Relaxed structures: GeSe2

In GeSe2, one Ge atom in 9 was replaced by Al or Cr. All runs used one cell of 27 atoms, in which the atoms and the lattice relaxed.

Al substituting for Ge in GeSe2 (P-3m1), 1 in 9, relaxed in rev-vdW-DF2 (VASP):
{"group": "R-3m", "cell": {"a": 10.835, "c": 18.161}, "sites": [["Al", "3a", 0, 0, 0], ["Ge", "6c", 0, 0, 0.3329], ["Ge", "18f", 0, 0.3307, 0], ["Se", "18h", 0.1101, 0.555, 0.9161], ["Se", "18h", 0.1101, 0.2203, 0.9161], ["Se", "18h", 0.111, 0.222, 0.5822]]}

Cr substituting for Ge in GeSe2 (P-3m1), 1 in 9, spin-polarized, relaxed in rev-vdW-DF2 (VASP):
{"group": "R-3m", "cell": {"a": 10.995, "c": 17.115}, "sites": [["Cr", "3a", 0, 0, 0], ["Ge", "6c", 0, 0, 0.3337], ["Ge", "18f", 0, 0.3318, 0], ["Se", "18h", 0.107, 0.2139, 0.9159], ["Se", "18h", 0.1108, 0.2217, 0.5779], ["Se", "18h", 0.111, 0.2221, 0.2458]]}
